Relaxed structures: Cu2ZnGeTe4

The amount of P in Cu2ZnGeTe4 was varied, by putting it in place of one Cu atom (site 2 of 2) in cells of 32 and 16 atoms. In each cell the atoms and the lattice relaxed.

Cu2ZnGeTe4 (I-4), relaxed in r2SCAN+D3(BJ)-ATM+SOC (our DFT code):
{"group": "I-4", "cell": {"a": 5.997, "c": 11.942}, "sites": [["Cu", "2a", 0, 0, 0], ["Cu", "2c", 0, 0.5, 0.25], ["Ge", "2d", 0, 0.5, 0.75], ["Te", "8g", 0.2386, 0.7504, 0.1236], ["Zn", "2b", 0, 0, 0.5]]}

Cu2ZnGeTe4 (I-4), relaxed in LDA (CP2K):
{"group": "I-4", "cell": {"a": 5.954, "c": 11.848}, "sites": [["Cu", "2a", 0, 0, 0], ["Cu", "2c", 0, 0.5, 0.25], ["Ge", "2d", 0, 0.5, 0.75], ["Te", "8g", 0.2376, 0.7495, 0.1232], ["Zn", "2b", 0, 0, 0.5]]}

P substituting for Cu (site 2 of 2) in Cu2ZnGeTe4 (I-4), 12.5% P, relaxed in r2SCAN (our DFT code):
{"group": "I-4", "cell": {"a": 8.661, "c": 23.852}, "sites": [["Cu", "2a", 0, 0, 0], ["Cu", "2c", 0, 0.5, 0.25], ["Cu", "2d", 0, 0.5, 0.75], ["Cu", "8g", 0.2465, 0.75, 0.8739], ["Ge", "4e", 0, 0, 0.2485], ["Ge", "4f", 0, 0.5, 0.504], ["P", "2b", 0, 0, 0.5], ["Te", "8g", 0.0052, 0.7615, 0.9356], ["Te", "8g", 0.0053, 0.2606, 0.1864], ["Te", "8g", 0.0061, 0.7434, 0.4339], ["Te", "8g", 0.0069, 0.2553, 0.6875], ["Zn", "8g", 0.2441, 0.2518, 0.8724]]}

P substituting for Cu (site 2 of 2) in Cu2ZnGeTe4 (I-4), 12.5% P, relaxed in PBEsol (our DFT code):
{"group": "I-4", "cell": {"a": 8.577, "c": 23.727}, "sites": [["Cu", "2a", 0, 0, 0], ["Cu", "2c", 0, 0.5, 0.25], ["Cu", "2d", 0, 0.5, 0.75], ["Cu", "8g", 0.2461, 0.7495, 0.8737], ["Ge", "4e", 0, 0, 0.2481], ["Ge", "4f", 0, 0.5, 0.5047], ["P", "2b", 0, 0, 0.5], ["Te", "8g", 0.0057, 0.7647, 0.9352], ["Te", "8g", 0.0061, 0.2632, 0.186], ["Te", "8g", 0.0068, 0.7437, 0.4331], ["Te", "8g", 0.0075, 0.2571, 0.6875], ["Zn", "8g", 0.2443, 0.2521, 0.8724]]}

P substituting for Cu (site 2 of 2) in Cu2ZnGeTe4 (I-4), 12.5% P, relaxed in optPBE-vdW (VASP):
{"group": "I-4", "cell": {"a": 8.789, "c": 24.333}, "sites": [["Cu", "2a", 0, 0, 0], ["Cu", "2c", 0, 0.5, 0.25], ["Cu", "2d", 0, 0.5, 0.75], ["Cu", "8g", 0.2455, 0.7499, 0.8737], ["Ge", "4e", 0, 0, 0.2482], ["Ge", "4f", 0, 0.5, 0.5044], ["P", "2b", 0, 0, 0.5], ["Te", "8g", 0.0051, 0.7628, 0.9355], ["Te", "8g", 0.0053, 0.262, 0.1862], ["Te", "8g", 0.0063, 0.7447, 0.4337], ["Te", "8g", 0.0074, 0.2558, 0.6876], ["Zn", "8g", 0.2435, 0.2525, 0.8721]]}

P substituting for Cu (site 2 of 2) in Cu2ZnGeTe4 (I-4), 12.5% P, relaxed in r2SCAN+D3(BJ)-ATM+SOC (our DFT code):
{"group": "I-4", "cell": {"a": 8.626, "c": 23.729}, "sites": [["Cu", "2a", 0, 0, 0], ["Cu", "2c", 0, 0.5, 0.25], ["Cu", "2d", 0, 0.5, 0.75], ["Cu", "8g", 0.2464, 0.7498, 0.8739], ["Ge", "4e", 0, 0, 0.2482], ["Ge", "4f", 0, 0.5, 0.5037], ["P", "2b", 0, 0, 0.5], ["Te", "8g", 0.0051, 0.7615, 0.9356], ["Te", "8g", 0.0052, 0.2615, 0.1861], ["Te", "8g", 0.0061, 0.7441, 0.4337], ["Te", "8g", 0.007, 0.2556, 0.6875], ["Zn", "8g", 0.2442, 0.2523, 0.8725]]}

P substituting for Cu (site 2 of 2) in Cu2ZnGeTe4 (I-4), 12.5% P, relaxed in HSE06 (our DFT code):
{"group": "I-4", "cell": {"a": 8.769, "c": 23.458}, "sites": [["Cu", "2a", 0, 0, 0], ["Cu", "2c", 0, 0.5, 0.25], ["Cu", "2d", 0, 0.5, 0.75], ["Cu", "8g", 0.2469, 0.2483, 0.6245], ["Ge", "4e", 0, 0, 0.2456], ["Ge", "4f", 0, 0.5, 0.5034], ["P", "2b", 0, 0, 0.5], ["Te", "8g", 0.0042, 0.7462, 0.4399], ["Te", "8g", 0.0043, 0.752, 0.9361], ["Te", "8g", 0.0044, 0.2614, 0.1844], ["Te", "8g", 0.0065, 0.249, 0.6884], ["Zn", "8g", 0.2451, 0.7474, 0.6271]]}

P substituting for Cu (site 2 of 2) in Cu2ZnGeTe4 (I-4), 12.5% P, relaxed in LDA (CP2K):
{"group": "I-4", "cell": {"a": 8.545, "c": 23.624}, "sites": [["Cu", "2a", 0, 0, 0], ["Cu", "2c", 0, 0.5, 0.25], ["Cu", "2d", 0, 0.5, 0.75], ["Cu", "8g", 0.2455, 0.7497, 0.8736], ["Ge", "4e", 0, 0, 0.2485], ["Ge", "4f", 0, 0.5, 0.5042], ["P", "2b", 0, 0, 0.5], ["Te", "8g", 0.0051, 0.7633, 0.9354], ["Te", "8g", 0.0052, 0.2618, 0.1862], ["Te", "8g", 0.0064, 0.7434, 0.4328], ["Te", "8g", 0.0067, 0.2569, 0.6874], ["Zn", "8g", 0.2443, 0.252, 0.8726]]}

P substituting for Cu (site 2 of 2) in Cu2ZnGeTe4 (I-4), 25% P, relaxed in r2SCAN (our DFT code):
16
Lattice="-3.3318 -3.3256 5.3535 3.3318 3.3256 5.3535 -6.0755 6.0642 0" pbc="T T T"
Te -1.821 1.141 1.365
Te -4.82 4.365 1.446
Cu -3.185 -0.147 3.062
Ge -6.223 2.885 3.136
Te -1.464 4.693 3.675
Te -4.317 7.729 3.675
Te -1.756 -1.613 4.581
Te -4.613 1.32 4.581
Zn 0.171 0.202 5.335
Cu 3.124 3.118 5.308
Cu -2.83 3.239 5.308
Zn 0.123 6.156 5.335
Te -1.217 1.891 6.718
Te -4.293 4.732 6.799
Ge -3.185 -0.147 7.159
P -6.223 2.885 7.466

P substituting for Cu (site 2 of 2) in Cu2ZnGeTe4 (I-4), 25% P, relaxed in PBEsol (our DFT code):
16
Lattice="-3.2904 -3.2845 5.2326 3.2904 3.2845 5.2326 -6.0528 6.0422 0" pbc="T T T"
Te -1.818 1.119 1.336
Te -4.818 4.338 1.408
Cu -3.158 -0.132 3.045
Ge -6.185 2.889 3.156
Te -1.487 4.66 3.535
Te -4.302 7.688 3.535
Te -1.763 -1.577 4.576
Te -4.553 1.313 4.576
Zn 0.206 0.23 5.202
Cu -2.813 3.244 5.173
Zn 0.058 6.076 5.202
Cu -2.976 9.104 5.173
Te -1.209 1.902 6.568
Te -4.261 4.725 6.64
Ge -3.158 -0.132 6.947
P -6.185 2.889 7.185

P substituting for Cu (site 2 of 2) in Cu2ZnGeTe4 (I-4), 25% P, relaxed in optPBE-vdW (VASP):
16
Lattice="-3.389 -3.3819 5.437 3.389 3.3819 5.437 -6.1691 6.1562 0" pbc="T T T"
Te -1.853 1.154 1.388
Te -4.898 4.434 1.467
Cu -3.237 -0.152 3.123
Ge -6.321 2.926 3.201
Te -1.49 4.774 3.718
Te -4.375 7.842 3.718
Te -1.789 -1.634 4.676
Te -4.684 1.331 4.676
Zn 0.187 0.214 5.416
Cu 3.162 3.163 5.385
Cu -2.858 3.297 5.385
Zn 0.117 6.246 5.416
Te -1.232 1.924 6.825
Te -4.356 4.801 6.904
Ge -3.237 -0.152 7.264
P -6.321 2.926 7.558

P substituting for Cu (site 2 of 2) in Cu2ZnGeTe4 (I-4), 25% P, relaxed in r2SCAN+D3(BJ)-ATM+SOC (our DFT code):
16
Lattice="-3.3177 -3.3127 5.2972 3.3177 3.3127 5.2972 -6.0582 6.0492 0" pbc="T T T"
Te -1.816 1.137 1.357
Te -4.809 4.347 1.429
Cu -3.173 -0.144 3.047
Ge -6.202 2.88 3.126
Te -1.46 4.677 3.621
Te -4.309 7.709 3.621
Te -1.754 -1.604 4.561
Te -4.593 1.316 4.561
Cu -2.819 3.237 5.247
Cu -2.951 9.15 5.247
Zn 0.175 0.21 5.27
Zn 0.113 6.127 5.27
Te -1.214 1.888 6.655
Te -4.278 4.727 6.726
Ge -3.173 -0.144 7.068
P -6.202 2.88 7.358

P substituting for Cu (site 2 of 2) in Cu2ZnGeTe4 (I-4), 25% P, relaxed in HSE06 (our DFT code):
16
Lattice="-3.3308 -3.3266 5.3918 3.3308 3.3266 5.3918 -6.0608 6.0532 0" pbc="T T T"
Te -1.833 1.136 1.354
Te -4.793 4.365 1.508
Cu -3.181 -0.15 3.11
Ge -6.211 2.877 3.156
Te -1.464 4.716 3.671
Te -4.296 7.69 3.671
Te -1.72 -1.629 4.619
Te -4.642 1.329 4.619
Cu -2.838 3.25 5.34
Cu -2.923 9.156 5.34
Zn -5.869 6.24 5.374
Zn 0.109 6.166 5.374
Te -1.198 1.891 6.746
Te -4.298 4.715 6.9
Ge -3.181 -0.15 7.191
P -6.211 2.877 7.513

P substituting for Cu (site 2 of 2) in Cu2ZnGeTe4 (I-4), 25% P, relaxed in LDA (CP2K):
16
Lattice="-3.2838 -3.2814 5.2342 3.2838 3.2814 5.2342 -6.0147 6.0102 0" pbc="T T T"
Te -1.805 1.128 1.348
Te -4.784 4.308 1.395
Cu -3.146 -0.138 3.036
Ge -6.153 2.867 3.118
Te -1.457 4.634 3.563
Te -4.281 7.662 3.563
Te -1.742 -1.585 4.553
Te -4.549 1.308 4.553
Zn 0.189 0.223 5.197
Cu 3.076 3.079 5.178
Cu -2.799 3.207 5.178
Zn 0.088 6.063 5.197
Te -1.203 1.877 6.582
Te -4.238 4.707 6.629
Ge -3.146 -0.138 6.982
P -6.153 2.867 7.205
